Relaxed structures: Co2Pt3Ni

Films of Co2Pt3Ni with (100) faces were cut to different thicknesses. Each has the bulk's composition, and bare surfaces. Indices refer to the conventional cell of the ordered crystal (C2/m). The in-plane lattice was held at the bulk's, and all atoms relaxed.

The (100) surface of Co2Pt3Ni (C2/m), 6.5 Å film, spin-polarized, relaxed in PBEsol (VASP):
6
Lattice="2.6673 0 0 0 4.4961 0 0 0 17.4804" pbc="T T F"
Pt 1.334 2.934 6.555
Co 0 0.632 6.66
Pt 0 2.095 8.74
Ni 1.334 4.343 8.74
Co 0 3.558 10.821
Pt 1.334 1.257 10.925

The (100) surface of Co2Pt3Ni (C2/m), 13.1 Å film, spin-polarized, relaxed in PBEsol (VASP):
12
Lattice="2.6673 0 0 0 4.4961 0 0 0 24.0064" pbc="T T F"
Pt 1.334 2.909 6.542
Co 0 0.606 6.69
Pt 0 2.109 8.743
Ni 1.334 4.343 8.731
Pt 1.334 1.273 10.901
Co 0 3.513 10.995
Co 1.334 2.772 13.012
Pt 0 0.517 13.106
Ni 0 1.943 15.276
Pt 1.334 4.176 15.263
Co 1.334 1.183 17.316
Pt 0 3.376 17.464

The (100) surface of Co2Pt3Ni (C2/m), 19.6 Å film, spin-polarized, relaxed in PBEsol (VASP):
18
Lattice="2.6673 0 0 0 4.4961 0 0 0 30.5323" pbc="T T F"
Pt 1.334 2.9 6.54
Co 0 0.599 6.69
Pt 0 2.106 8.742
Ni 1.334 4.34 8.729
Pt 1.334 1.272 10.9
Co 0 3.509 10.993
Co 1.334 2.77 13.025
Pt 0 0.517 13.101
Ni 0 1.942 15.266
Pt 1.334 4.19 15.266
Pt 0 3.368 17.431
Co 1.334 1.114 17.508
Co 0 0.376 19.539
Pt 1.334 2.612 19.632
Pt 0 1.779 21.79
Ni 1.334 4.04 21.803
Co 0 3.286 23.842
Pt 1.334 0.984 23.992
